Relaxed structures: CuH2AsO4

One point defect at a time was put into CuH2AsO4: H vacancy (site 1 of 2); H vacancy (site 2 of 2); O vacancy (site 1 of 4). The perfect cell has 32 atoms. Its lattice was held, and the atoms relaxed.

CuH2AsO4 (Pna21), relaxed in PBE:
{"group": "Pna2_1", "cell": {"a": 7.155, "b": 8.188, "c": 7.088}, "sites": [["As", "4a", 0.1895, 0.9316, 0.6824], ["Cu", "4a", 0.0206, 0.255, 0.4678], ["H", "4a", 0.0159, 0.3935, 0.062], ["H", "4a", 0.0361, 0.8477, 0.4017], ["O", "4a", 0.0598, 0.1016, 0.7055], ["O", "4a", 0.0928, 0.4936, 0.0863], ["O", "4a", 0.0945, 0.7921, 0.517], ["O", "4a", 0.231, 0.8199, 0.8827]]}

A neutral H vacancy (site 1 of 2) in CuH2AsO4 (Pna21), 32-atom cell, spin-polarized, relaxed in PBE:
31
Lattice="0 7.0876 0 0 0 7.1545 8.1878 0 0" pbc="T T T"
H 3.229 0.361 0.051
H 5.084 4.091 0.06
Cu 1.911 3.425 0.163
O 0.683 4.976 0.403
O 4.05 0.588 0.59
O 6.247 3.828 0.883
As 7.461 4.864 1.364
O 6.86 6.477 1.662
O 2.511 2.598 1.906
As 3.531 1.249 2.164
O 2.456 0.013 2.83
O 8.125 4.269 2.949
O 4.904 1.434 3.106
H 2.928 6.326 3.303
H 7.34 4.002 3.504
Cu 6.228 6.882 3.461
H 0.972 0.335 3.574
Cu 1.867 3.517 3.672
H 5.335 2.875 3.845
O 0.16 0.535 4.129
O 3.275 4.957 4.082
O 5.791 3.654 4.305
As 4.663 4.801 5.037
O 5.585 6.239 5.232
O 1.599 2.569 5.482
As 0.625 1.173 5.715
O 1.737 0.001 6.454
O 7.401 1.37 6.565
O 4.211 4.209 6.607
H 1.235 6.31 6.903
Cu 6.059 0.024 7.059

A neutral H vacancy (site 2 of 2) in CuH2AsO4 (Pna21), 32-atom cell, spin-polarized, relaxed in PBE:
31
Lattice="0 7.0876 0 0 0 7.1545 8.1878 0 0" pbc="T T T"
Cu 2.112 3.162 0.191
H 6.977 2.826 0.264
O 0.855 4.861 0.491
O 4.073 0.724 0.64
O 6.515 3.594 0.735
As 7.654 4.769 1.428
O 6.733 6.174 1.655
O 2.679 2.726 2.013
As 3.607 1.269 2.161
O 2.405 0.156 2.875
O 8.159 4.087 2.999
O 4.86 1.47 3.309
H 2.838 6.451 3.324
Cu 6.15 7.031 3.343
H 0.848 0.52 3.526
H 7.335 3.931 3.552
Cu 2.019 3.454 3.773
H 5.331 2.844 3.902
O 0.022 0.764 4.047
O 3.3 5.007 4.082
O 5.805 3.671 4.291
As 4.7 4.854 5.004
O 5.66 6.245 5.233
O 1.525 2.594 5.539
As 0.548 1.184 5.691
O 1.59 6.99 6.208
O 7.347 1.404 6.627
O 4.196 4.181 6.558
H 1.163 6.265 6.769
Cu 5.763 0.266 7.026
H 5.012 3.978 7.103

A neutral O vacancy (site 1 of 4) in CuH2AsO4 (Pna21), 32-atom cell, relaxed in PBE:
31
Lattice="0 7.0876 0 0 0 7.1545 8.1878 0 0" pbc="T T T"
Cu 2.482 3.855 0.044
H 6.994 3.07 0.103
H 3.286 0.366 0.158
Cu 5.846 0.684 0.242
O 6.552 3.894 0.486
O 0.932 5.051 0.51
O 4.031 0.436 0.814
As 7.695 4.887 1.411
O 2.621 2.642 1.796
O 6.826 6.292 1.792
As 3.321 1.166 2.375
O 8.095 3.951 2.857
O 2.255 7.052 2.925
O 4.778 1.315 3.269
H 7.235 3.786 3.364
H 2.91 5.744 3.514
Cu 5.974 6.815 3.537
Cu 1.962 3.01 3.613
H 0.806 0.256 3.714
H 5.223 2.776 3.825
O 3.245 4.862 3.925
O 5.733 3.616 4.087
O 8.182 0.411 4.317
As 4.841 5.054 4.676
O 1.458 2.651 5.45
As 0.561 1.245 5.773
O 4.223 4.369 6.311
O 1.688 0.164 6.581
O 7.371 1.556 6.713
H 5.023 4.227 6.887
H 1.259 6.416 7.007
